Te6As3P5 (Pm)

Te6As3P5 was derived from Te3As4 (R-3m) by replacing 62.5% of the As by P in an ordered pattern.

Method
VASP relaxed the cell in rev-vdW-DF2, with PBE PAW potentials (P, As, Te), a 370 eV cutoff, Gaussian smearing of 0.1 eV.

Computing times, on virtual CPUs of a shared Intel Xeon server
Method | k-points | One run
rev-vdW-DF2 (VASP) | 8×5×3 | not given
r2SCAN+D3(BJ) (GPAW) | 8×5×3 | 3 min on 8 CPUs
v2-sregTM (VASP) | 8×5×3 | not given
HSE06+D3(BJ) (VASP) | 8×6×4 | not given
One run is the wall time to compute the 14-atom cell from scratch, at fixed geometry with those k-points, plus any analysis of its bands, orbitals and charges, which differs between methods. HSE06+D3(BJ) (VASP) takes its exact exchange from every second k-point along each axis.

The formation energy's elemental references include orthorhombic P. The density of states is a broadened average over interpolated bands, and can be 20% or more from the value at the Fermi level itself. The k-mesh alone changes the proportions of a cell here by 0.8%, so axial ratios and single lattice constants are uncertain by about that much.

Properties
Method | Formation energy (eV/atom) | Volume per atom (Å³) | Density of states within 0.4 eV of E_F (states/eV per atom)
rev-vdW-DF2 | 0.131 | 24.16 | 0.22

It has no band gap in rev-vdW-DF2, and the states at the Fermi level are mainly P p and Te p.

Stability
In rev-vdW-DF2 it is unstable against its elements.

Structure
data_Te6As3P5
_symmetry_space_group_name_H-M 'Pm'
_symmetry_Int_Tables_number 6
_cell_length_a 6.754
_cell_length_b 3.916
_cell_length_c 13.014
_cell_angle_alpha 90
_cell_angle_beta 100.66
_cell_angle_gamma 90
loop_
_atom_site_label
_atom_site_fract_x
_atom_site_fract_y
_atom_site_fract_z
P1 0.8532 0 0.5481
P2 0.3477 0.5 0.5506
As1 0.1517 0 0.4534
As2 0.6486 0.5 0.4616
P3 0.7184 0 0.1222
P4 0.2196 0.5 0.1735
P5 0.2798 0 0.8247
As3 0.7831 0.5 0.8696
Te1 0.0104 0 0.0095
Te2 0.4932 0.5 0.9993
Te3 0.0664 0.5 0.7181
Te4 0.5744 0 0.7241
Te5 0.9161 0.5 0.2666
Te6 0.4373 0 0.2786